Relaxed structures: ZnSiN2

Biaxial strain was applied to ZnSiN2 in the (0001) plane. Positive strain is tensile. Indices refer to the conventional cell of the ordered crystal (R3m). The atoms and the rest of the lattice relaxed, so that the only stress is the imposed one.

ZnSiN2 (R3m), -1.2% biaxial strain in the (0001) plane, relaxed in PBEsol (VASP):
{"group": "R3m", "cell": {"a": 3.022, "c": 15.59}, "sites": [["N", "3a", 0, 0, 0.1321], ["N", "3a", 0, 0, 0.6128], ["Si", "3a", 0, 0, 0.507], ["Zn", "3a", 0, 0, 0.9982]]}

ZnSiN2 (R3m), +1.2% biaxial strain in the (0001) plane, relaxed in PBEsol (VASP):
{"group": "R3m", "cell": {"a": 3.095, "c": 15.398}, "sites": [["N", "3a", 0, 0, 0.3857], ["N", "3a", 0, 0, 0.8673], ["Si", "3a", 0, 0, 0.4934], ["Zn", "3a", 0, 0, 0.0035]]}

ZnSiN2 (R3m), +2.4% biaxial strain in the (0001) plane, relaxed in PBEsol (VASP):
{"group": "R3m", "cell": {"a": 3.132, "c": 15.305}, "sites": [["N", "3a", 0, 0, 0.385], ["N", "3a", 0, 0, 0.8671], ["Si", "3a", 0, 0, 0.4936], ["Zn", "3a", 0, 0, 0.0044]]}

ZnSiN2 (R3m), +2.4% biaxial strain in the (0001) plane, other dimensions held, relaxed in PBEsol (VASP):
{"group": "R3m", "cell": {"a": 3.132, "c": 15.493}, "sites": [["N", "3a", 0, 0, 0.3856], ["N", "3a", 0, 0, 0.8669], ["Si", "3a", 0, 0, 0.4931], ["Zn", "3a", 0, 0, 0.0044]]}
